Relaxed structures: Zr2NbCo2

Biaxial strain was applied to Zr2NbCo2 in the (001) plane. Positive strain is tensile. Indices refer to the conventional cell of the ordered crystal (Immm). The atoms and the rest of the lattice relaxed, so that the only stress is the imposed one.

Zr2NbCo2 (Immm), relaxed in r2SCAN:
{"group": "Immm", "cell": {"a": 3.805, "b": 5.342, "c": 8.283}, "sites": [["Co", "4g", 0, 0.2695, 0], ["Nb", "2b", 0, 0.5, 0.5], ["Zr", "4i", 0, 0, 0.2998]]}

Zr2NbCo2 (Immm), +1.2% biaxial strain in the (001) plane, relaxed in r2SCAN:
{"group": "Immm", "cell": {"a": 3.851, "b": 5.407, "c": 8.187}, "sites": [["Co", "4g", 0, 0.2675, 0], ["Nb", "2b", 0, 0.5, 0.5], ["Zr", "4i", 0, 0, 0.3002]]}

Zr2NbCo2 (Immm), +1.2% biaxial strain in the (001) plane, relaxed in PBEsol:
{"group": "Immm", "cell": {"a": 3.827, "b": 5.357, "c": 8.111}, "sites": [["Co", "4g", 0, 0.2696, 0], ["Nb", "2b", 0, 0.5, 0.5], ["Zr", "4i", 0, 0, 0.2999]]}

Zr2NbCo2 (Immm), +1.2% biaxial strain in the (001) plane, relaxed in HSE06:
{"group": "Immm", "cell": {"a": 3.873, "b": 5.386, "c": 8.076}, "sites": [["Co", "4g", 0, 0.2605, 0], ["Nb", "2b", 0, 0.5, 0.5], ["Zr", "4i", 0, 0, 0.2999]]}

Zr2NbCo2 (Immm), +2.4% biaxial strain in the (001) plane, relaxed in r2SCAN:
{"group": "Immm", "cell": {"a": 3.896, "b": 5.471, "c": 8.1}, "sites": [["Co", "4g", 0, 0.2658, 0], ["Nb", "2b", 0, 0.5, 0.5], ["Zr", "4i", 0, 0, 0.3004]]}

Zr2NbCo2 (Immm), +2.4% biaxial strain in the (001) plane, relaxed in PBEsol:
{"group": "Immm", "cell": {"a": 3.873, "b": 5.42, "c": 8.022}, "sites": [["Co", "4g", 0, 0.2681, 0], ["Nb", "2b", 0, 0.5, 0.5], ["Zr", "4i", 0, 0, 0.3002]]}

Zr2NbCo2 (Immm), +2.4% biaxial strain in the (001) plane, relaxed in HSE06:
{"group": "Immm", "cell": {"a": 3.919, "b": 5.45, "c": 7.996}, "sites": [["Co", "4g", 0, 0.2585, 0], ["Nb", "2b", 0, 0.5, 0.5], ["Zr", "4i", 0, 0, 0.3001]]}

Zr2NbCo2 (Immm), +3.6% biaxial strain in the (001) plane, relaxed in r2SCAN:
{"group": "Immm", "cell": {"a": 3.942, "b": 5.535, "c": 8.016}, "sites": [["Co", "4g", 0, 0.2641, 0], ["Nb", "2b", 0, 0.5, 0.5], ["Zr", "4i", 0, 0, 0.3006]]}

Zr2NbCo2 (Immm), +3.6% biaxial strain in the (001) plane, relaxed in PBEsol:
{"group": "Immm", "cell": {"a": 3.918, "b": 5.484, "c": 7.937}, "sites": [["Co", "4g", 0, 0.2668, 0], ["Nb", "2b", 0, 0.5, 0.5], ["Zr", "4i", 0, 0, 0.3004]]}

Zr2NbCo2 (Immm), +3.6% biaxial strain in the (001) plane, relaxed in HSE06:
{"group": "Immm", "cell": {"a": 3.964, "b": 5.514, "c": 7.915}, "sites": [["Co", "4g", 0, 0.2564, 0], ["Nb", "2b", 0, 0.5, 0.5], ["Zr", "4i", 0, 0, 0.3003]]}

Zr2NbCo2 (Immm), +3.6% biaxial strain in the (001) plane, other dimensions held, relaxed in r2SCAN:
{"group": "Immm", "cell": {"a": 3.942, "b": 5.535, "c": 8.283}, "sites": [["Co", "4g", 0, 0.2643, 0], ["Nb", "2b", 0, 0.5, 0.5], ["Zr", "4i", 0, 0, 0.3007]]}

Zr2NbCo2 (Immm), +3.6% biaxial strain in the (001) plane, other dimensions held, relaxed in PBEsol:
{"group": "Immm", "cell": {"a": 3.918, "b": 5.484, "c": 8.208}, "sites": [["Co", "4g", 0, 0.2668, 0], ["Nb", "2b", 0, 0.5, 0.5], ["Zr", "4i", 0, 0, 0.3004]]}

Zr2NbCo2 (Immm), +3.6% biaxial strain in the (001) plane, other dimensions held, relaxed in HSE06:
{"group": "Immm", "cell": {"a": 3.964, "b": 5.514, "c": 8.166}, "sites": [["Co", "4g", 0, 0.2562, 0], ["Nb", "2b", 0, 0.5, 0.5], ["Zr", "4i", 0, 0, 0.2996]]}
